Relaxed structures: Nb2S5

Hydrostatic pressure was applied to Nb2S5. The atoms and the lattice relaxed at each pressure.

Nb2S5 (I4/mmm), at 2 GPa, relaxed in PBEsol (GPAW):
{"group": "I4/mmm", "cell": {"a": 6.418, "c": 10.995}, "sites": [["Nb", "4e", 0, 0, 0.2035], ["S", "2a", 0, 0, 0], ["S", "8f", 0.25, 0.25, 0.25]]}

Nb2S5 (I4/mmm), at 4 GPa, relaxed in PBEsol (GPAW):
{"group": "I4/mmm", "cell": {"a": 6.449, "c": 10.376}, "sites": [["Nb", "4e", 0, 0, 0.2127], ["S", "2a", 0, 0, 0], ["S", "8f", 0.25, 0.25, 0.25]]}

Nb2S5 (I4/mmm), at 6 GPa, relaxed in PBEsol (GPAW):
{"group": "I4/mmm", "cell": {"a": 6.573, "c": 7.881}, "sites": [["Nb", "4e", 0, 0, 0.2734], ["S", "2a", 0, 0, 0], ["S", "8f", 0.25, 0.25, 0.25]]}
